BeFeCoSi (F-43m)

The starting structure is that of BeVCo2 (Fm-3m), with V replaced by Si and half of the Co replaced by Fe in one ordered arrangement.

Method
Quantum ESPRESSO relaxed the cell in PBEsol, with GBRV 1.5 ultrasoft PBEsol pseudopotentials, cutoffs of 40 Ry for the orbitals and 320 Ry for the density, and Gaussian smearing of 0.1 eV. A copy was also relaxed with the machine-learned potential SevenNet-0.

Computing times, on virtual CPUs of a shared server
Method | k-points | One run
PBEsol (Quantum ESPRESSO) | 12×12×12 | 72 s on 1 CPU
SevenNet-0 | n/a | under 1 s on 1 CPU
One run is the wall time to compute the 4-atom cell from scratch, at fixed geometry with those k-points, plus any analysis of its bands, orbitals and charges, which differs between methods.

The density of states is a broadened average over interpolated bands, and can be 20% or more from the value at the Fermi level itself. The properties listed below are for a state with no moment on Co or Fe. The Fermi velocity is from interpolated bands, which at times puts it 10 to 20% too low.

Structure
The crystal is cubic (F-43m). Its primitive cell in JSON:
{"lattice_angstrom": [[0.0, 2.6571, 2.6571], [2.6571, 0.0, 2.6571], [2.6571, 2.6571, 0.0]], "species": ["Be", "Si", "Fe", "Co"], "fractional": [[0.5, 0.5, 0.5], [0.0, 0.0, 0.0], [0.75, 0.75, 0.75], [0.25, 0.25, 0.25]]}

Stability
At 0 K, PBEsol in the program VASP finds no imaginary vibration at the zone centre.

Properties
Property | PBEsol | SevenNet-0
Formation energy (eV/atom) | −0.577 | −0.516
Volume per atom (Å³) | 9.38 | 9.73
Bulk modulus (GPa) | n/a | 208
Density of states at E_F (states/eV per atom) | 0.57 | n/a
Shear modulus (GPa) | n/a | 60
Debye temperature from elasticity (K) | n/a | 479
Highest phonon at Γ (cm⁻¹) | n/a | 440
Mean Fermi velocity (10⁵ m/s) | 3.7 | n/a

It has no band gap in PBEsol, and the states at the Fermi level are mainly Fe d and Co d.